Relaxed structures: Sr2Hg4TlIn

A uniaxial stress strained Sr2Hg4TlIn along [0001]. Positive strain is tensile. Indices refer to the conventional cell of the ordered crystal (R-3m). On the cubic axes of the simpler crystal in which In and Tl aren't told apart, [0001] is of the type <111>. The atoms and the rest of the lattice relaxed, so that the only stress is the imposed one.

Sr2Hg4TlIn (R-3m), -1.2% uniaxial strain along [0001], relaxed in PBEsol (VASP):
{"group": "R-3m", "cell": {"a": 5.306, "c": 25.641}, "sites": [["Hg", "6c", 0, 0, 0.1228], ["Hg", "6c", 0, 0, 0.3741], ["In", "3a", 0, 0, 0], ["Sr", "6c", 0, 0, 0.2496], ["Tl", "3b", 0, 0, 0.5]]}

Sr2Hg4TlIn (R-3m), -2.4% uniaxial strain along [0001], relaxed in PBEsol (VASP):
{"group": "R-3m", "cell": {"a": 5.328, "c": 25.33}, "sites": [["Hg", "6c", 0, 0, 0.1221], ["Hg", "6c", 0, 0, 0.3746], ["In", "3a", 0, 0, 0], ["Sr", "6c", 0, 0, 0.2494], ["Tl", "3b", 0, 0, 0.5]]}

Sr2Hg4TlIn (R-3m), -3.6% uniaxial strain along [0001], relaxed in PBEsol (VASP):
{"group": "R-3m", "cell": {"a": 5.348, "c": 25.018}, "sites": [["Hg", "6c", 0, 0, 0.1216], ["Hg", "6c", 0, 0, 0.3751], ["In", "3a", 0, 0, 0], ["Sr", "6c", 0, 0, 0.2494], ["Tl", "3b", 0, 0, 0.5]]}

Sr2Hg4TlIn (R-3m), -3.6% uniaxial strain along [0001], other dimensions held, relaxed in PBEsol (VASP):
{"group": "R-3m", "cell": {"a": 5.283, "c": 25.018}, "sites": [["Hg", "6c", 0, 0, 0.1221], ["Hg", "6c", 0, 0, 0.3747], ["In", "3a", 0, 0, 0], ["Sr", "6c", 0, 0, 0.2494], ["Tl", "3b", 0, 0, 0.5]]}
